Ag4TeF2 (I4/mmm)

Ag4TeF2 was derived from Ag4SF2 (I4/mmm) by replacing S by Te.

How was it computed?
The geometry is from HSE06+D3 (VASP, 520 eV cutoff) under symmetry constraints. Values from r2SCAN+D3(BJ) (VASP) and the machine-learned potential SevenNet-l3i5+D3(BJ) follow a separate relaxation.

Computing times, on virtual CPUs of a shared Intel Xeon server
Method | k-points | One run
HSE06+D3 (VASP) | 3×3×3 | 9.4 min on 2 CPUs
r2SCAN+D3(BJ) (VASP) | 6×6×6 | 7 min on 1 CPU
r2SCAN+rVV10 (VASP) | 6×6×6 | 9.4 min on 2 CPUs
HLE17 (VASP) | 6×6×6 | 7.6 min on 1 CPU
revPBE0 (VASP) | 3×3×3 | 1.8 min on 6 CPUs
HSE06+BSE (VASP) | 6×6×6 | 24 min on 16 CPUs
SevenNet-l3i5+D3(BJ) | n/a | under 1 s on 1 CPU
One run is the wall time to compute the 7-atom cell from scratch, at fixed geometry with those k-points, plus any analysis of its bands, orbitals and charges, which differs between methods. Semilocal runs correct the energies, forces and stresses of HSE06+D3 (VASP) for a coarse k-mesh, and a single run's time leaves them out. The time of a method with +BSE in its name includes its semilocal bands and screening, but not the run whose gap it borrows.

A machine-learned potential finds that this structure, once disturbed, distorts and gains at least 233 meV per atom. Spin-orbit coupling is left out of the properties listed below, though the crystal holds Te. HSE06+D3 (VASP): In tests on layered crystals, this functional mostly had a layer's own lattice within 1%, but put the layers 2 to 3% too far apart. The HSE06+D3 k-mesh is coarse, which can put its gap about 0.05 eV off.

Where are the atoms?
data_Ag4TeF2
_symmetry_space_group_name_H-M 'I4/mmm'
_symmetry_Int_Tables_number 139
_cell_length_a 5.268
_cell_length_b 5.268
_cell_length_c 12.176
_cell_angle_alpha 90
_cell_angle_beta 90
_cell_angle_gamma 90
loop_
_atom_site_label
_atom_site_fract_x
_atom_site_fract_y
_atom_site_fract_z
F1 0 0 0.3814
Te1 0 0 0
Ag1 0 0.5 0
Ag2 0 0 0.2135

What is known of its stability?
At 0 K, SevenNet-l3i5+D3(BJ) finds it unstable, with imaginary vibration at the zone centre (down to 74i cm⁻¹).

What does the calculation predict?
Property | Method and value
Band gap (eV) | HSE06+D3 gives 2.53, r2SCAN+D3(BJ) gives 1.63
Formation energy (eV/atom) | r2SCAN+D3(BJ) gives −0.466, SevenNet-l3i5+D3(BJ) gives −0.316
Volume per atom (Å³) | HSE06+D3 gives 24.13, r2SCAN+D3(BJ) gives 22.89, SevenNet-l3i5+D3(BJ) gives 24.01
Harmonic-mean electron mass (m_e) | r2SCAN+D3(BJ) gives 0.418

In HSE06+D3 the gap is indirect; the conduction edge is mainly Ag d, Ag s and Te s. revPBE0 typically makes a semiconductor's gap 0.6 eV too wide. The hybrid revPBE0 in the program VASP disagrees on the band gap, giving 3.28 eV. Excitons were added by the Bethe-Salpeter equation (HSE06+BSE, in VASP), on r2SCAN bands moved rigidly to the gap of HSE06+D3. In tests, such excitons' binding energies lay 10 to 90% above those of published calculations. The ions are held still. In a polar crystal their screening weakens the real binding, at times severalfold if it is well under 1 eV. The equation's k-mesh and limited bands can put its refractive index 5% off, or 10% near the absorption edge. HSE06's gap is often 1 to 3 eV too narrow in a wide-gap crystal, and about 1 eV in a thin film, which puts the excitons too low by as much, and an index up to 15% too high. In HSE06+BSE, the lowest direct exciton's binding energy is 0.39 eV and the mean refractive index at 589 nm is 2.46. The binding energy counts from the smallest direct gap, and that exciton is dark or weak.